Relaxed structures: CdHgZn2Se4

One point defect at a time was put into CdHgZn2Se4: Zn vacancy (site 2 of 2); Se vacancy (next to 1 Cd, 2 Hg and 1 Zn); Se vacancy (next to 2 Cd, 1 Hg and 1 Zn). The perfect cell has 32 atoms. Its lattice was held, and the atoms relaxed.

CdHgZn2Se4 (Pm), relaxed in r2SCAN:
{"group": "Pm", "cell": {"a": 6.908, "b": 4.159, "c": 7.193, "beta": 90.01}, "sites": [["Cd", "1b", 0.0046, 0.5, 0.6671], ["Hg", "1a", 0.0122, 0, 0.1668], ["Se", "1a", 0.3938, 0, 0.1665], ["Se", "1a", 0.8528, 0, 0.832], ["Se", "1b", 0.3879, 0.5, 0.6668], ["Se", "1b", 0.8523, 0.5, 0.3343], ["Zn", "1a", 0.4984, 0, 0.8318], ["Zn", "1b", 0.4981, 0.5, 0.3346]]}

A neutral Zn vacancy (site 2 of 2) in CdHgZn2Se4 (Pm), 32-atom cell, relaxed in r2SCAN:
31
Lattice="-6.9078 0 -7.1928 6.9092 0 -7.1941 6.9085 -8.3174 -0.0006" pbc="T T T"
Hg 0.117 0 -13.41
Se 2.717 -4.203 -13.213
Zn 3.414 -6.303 -11.954
Se 5.899 -6.286 -11.979
Zn 3.4 -2.151 -11.947
Se 2.67 -6.265 -9.558
Cd 7.036 -6.23 -9.594
Se 9.629 -6.211 -9.615
Cd 0.128 -2.088 -9.593
Se 2.72 -2.106 -9.615
Zn 3.411 -4.133 -8.463
Se -1.014 -4.156 -8.412
Se 5.895 -4.161 -8.413
Zn -3.433 0 -8.365
Se -0.973 0 -8.379
Se 5.657 0 -8.403
Hg 0.069 -4.182 -5.977
Se 2.717 -4.115 -6.019
Hg 6.978 -4.135 -5.978
Se -4.172 0 -5.969
Hg 0.199 0 -5.96
Se 2.765 0 -5.987
Zn 3.399 -6.167 -4.753
Se 5.884 -6.243 -4.787
Se -1.024 -2.074 -4.786
Zn 3.413 -2.014 -4.761
Se 5.898 -2.032 -4.786
Se 2.669 -2.052 -2.365
Cd 6.911 -6.332 -2.34
Cd 0.003 -1.986 -2.339
Zn 3.41 -4.184 -1.269

A neutral Zn vacancy (site 2 of 2) in CdHgZn2Se4 (Pm), 32-atom cell, relaxed in PBEsol:
31
Lattice="-6.8496 0 -7.1469 6.8508 0 -7.1479 6.8502 -8.2647 -0.0005" pbc="T T T"
Hg 0.096 0 -13.316
Se 2.693 -4.176 -13.126
Zn 3.377 -6.269 -11.882
Se 5.856 -6.245 -11.899
Zn 3.364 -2.133 -11.868
Se 2.643 -6.226 -9.499
Cd 6.993 -6.189 -9.534
Se 9.572 -6.208 -9.533
Cd 0.143 -2.076 -9.534
Se 2.722 -2.057 -9.533
Se -0.999 -4.128 -8.365
Zn 3.375 -4.105 -8.41
Se 5.852 -4.137 -8.365
Zn -3.403 0 -8.313
Se -0.953 0 -8.329
Se 5.571 0 -8.345
Se 2.693 -4.089 -5.979
Se 2.756 0 -5.987
Hg 0.059 -4.152 -5.944
Hg 6.909 -4.112 -5.944
Se -4.145 0 -5.934
Hg 0.195 0 -5.921
Se 5.841 -6.207 -4.753
Se -1.009 -2.057 -4.753
Se 5.855 -2.02 -4.751
Zn 3.364 -6.131 -4.721
Zn 3.377 -1.995 -4.734
Se 2.643 -2.039 -2.352
Cd 6.847 -6.304 -2.316
Cd -0.003 -1.96 -2.316
Zn 3.374 -4.159 -1.263

A neutral Se vacancy (next to 1 Cd, 2 Hg and 1 Zn) in CdHgZn2Se4 (Pm), 32-atom cell, relaxed in r2SCAN:
31
Lattice="-6.9078 0 -7.1928 6.9092 0 -7.1941 6.9085 -8.3174 -0.0006" pbc="T T T"
Hg 0.004 -0.135 -13.318
Se 2.724 -4.17 -13.19
Zn 3.59 -6.238 -12.086
Se 6.049 -6.238 -12.032
Zn 3.514 -2.127 -11.979
Se 2.76 -6.238 -9.674
Se 9.576 -6.238 -9.582
Se 2.719 -2.095 -9.592
Cd 0.036 -1.996 -9.556
Cd 6.865 -6.238 -9.53
Se -0.972 -4.248 -8.585
Zn 3.519 -8.288 -8.438
Zn 3.519 -4.188 -8.438
Zn 3.468 -0.027 -8.38
Se 5.964 -8.295 -8.178
Se 5.964 -4.181 -8.178
Hg 0.004 -4.023 -6.124
Se 9.632 -8.307 -5.997
Se 2.711 -4.133 -6.02
Se -4.198 -0.026 -6.019
Hg 6.789 -7.642 -5.546
Hg 6.789 -4.834 -5.546
Zn 2.812 -6.238 -4.811
Se 5.985 -2.279 -4.829
Zn 3.513 -2.031 -4.786
Se -0.924 -1.879 -4.828
Cd 7.005 -6.238 -2.831
Cd 0.035 -2.163 -2.363
Se 2.718 -2.064 -2.399
Se 5.936 -8.228 -1.392
Zn 3.467 -4.132 -1.186

A neutral Se vacancy (next to 1 Cd, 2 Hg and 1 Zn) in CdHgZn2Se4 (Pm), 32-atom cell, relaxed in PBEsol:
31
Lattice="-6.8496 0 -7.1469 6.8508 0 -7.1479 6.8502 -8.2647 -0.0005" pbc="T T T"
Hg 0 -0.129 -13.234
Se 2.697 -4.146 -13.099
Zn 3.558 -6.199 -11.988
Se 6.003 -6.199 -11.954
Zn 3.481 -2.109 -11.893
Se 2.725 -6.199 -9.608
Cd 6.804 -6.199 -9.468
Se 9.49 -6.199 -9.51
Se 2.69 -2.082 -9.524
Cd 0.024 -1.989 -9.489
Se -0.956 -4.237 -8.536
Zn 3.481 -8.232 -8.38
Zn 3.481 -4.165 -8.38
Zn 3.44 -0.025 -8.329
Se 5.919 -8.241 -8.111
Se 5.919 -4.156 -8.111
Hg 0 -4.004 -6.086
Se 9.547 -8.251 -5.952
Se 2.683 -4.098 -5.981
Se -4.167 -0.034 -5.981
Hg 6.772 -7.61 -5.53
Hg 6.772 -4.787 -5.53
Zn 2.787 -6.199 -4.777
Se 5.939 -2.262 -4.799
Se -0.911 -1.87 -4.798
Zn 3.48 -2.023 -4.746
Cd 6.925 -6.199 -2.887
Se 2.689 -2.051 -2.376
Cd 0.023 -2.143 -2.342
Se 5.893 -8.16 -1.389
Zn 3.44 -4.108 -1.181

A neutral Se vacancy (next to 2 Cd, 1 Hg and 1 Zn) in CdHgZn2Se4 (Pm), 32-atom cell, relaxed in r2SCAN:
31
Lattice="-6.9078 0 -7.1928 6.9092 0 -7.1941 6.9085 -8.3174 -0.0006" pbc="T T T"
Se 2.731 -4.134 -13.138
Se 5.97 -6.459 -12.193
Zn 3.548 -6.187 -11.977
Zn 3.473 -1.991 -12.011
Cd 6.895 -6.183 -9.738
Cd -0.014 -2.135 -9.737
Se 2.761 -6.258 -9.562
Se 9.591 -6.216 -9.58
Se 2.682 -2.101 -9.58
Se -0.951 -4.197 -8.365
Se 5.957 -4.12 -8.365
Se -0.896 0 -8.426
Zn 2.833 0 -8.369
Zn 3.488 -4.179 -8.333
Zn -3.351 0 -8.3
Hg 6.639 0 -7.137
Se -4.259 0 -6.006
Hg 0.036 0 -5.965
Se 2.724 0 -5.95
Se 2.731 -4.184 -5.945
Hg 6.933 -4.171 -5.823
Hg 0.025 -4.146 -5.823
Se 5.969 -1.858 -4.999
Zn 3.472 -6.327 -4.818
Zn 3.547 -2.13 -4.784
Se 5.943 -6.293 -4.565
Se -0.966 -2.024 -4.564
Se 2.76 -2.059 -2.368
Cd 6.996 -6.464 -2.117
Cd 0.088 -1.853 -2.117
Zn 3.488 -4.138 -1.14

A neutral Se vacancy (next to 2 Cd, 1 Hg and 1 Zn) in CdHgZn2Se4 (Pm), 32-atom cell, relaxed in PBEsol:
31
Lattice="-6.8496 0 -7.1469 6.8508 0 -7.1479 6.8502 -8.2647 -0.0005" pbc="T T T"
Se 2.701 -4.11 -13.057
Se 5.928 -6.422 -12.118
Zn 3.509 -6.156 -11.903
Zn 3.441 -1.986 -11.937
Cd 6.841 -6.135 -9.672
Cd -0.009 -2.13 -9.671
Se 2.735 -6.221 -9.504
Se 9.51 -6.169 -9.527
Se 2.659 -2.096 -9.527
Se -0.876 0 -8.378
Se -0.933 -4.196 -8.327
Zn 3.458 -4.156 -8.282
Se 5.917 -4.069 -8.328
Zn -3.32 0 -8.265
Zn 2.801 0 -8.319
Hg 6.642 0 -7.006
Se -4.233 0 -5.978
Se 2.7 -4.155 -5.91
Hg 0.02 0 -5.921
Se 2.692 0 -5.907
Hg 6.862 -4.154 -5.811
Hg 0.012 -4.11 -5.81
Se 5.928 -1.843 -4.971
Zn 3.441 -6.278 -4.789
Zn 3.508 -2.109 -4.755
Se 5.898 -6.249 -4.525
Se -0.952 -2.016 -4.525
Se 2.734 -2.043 -2.356
Cd 6.925 -6.499 -2.079
Cd 0.075 -1.766 -2.079
Zn 3.458 -4.109 -1.135
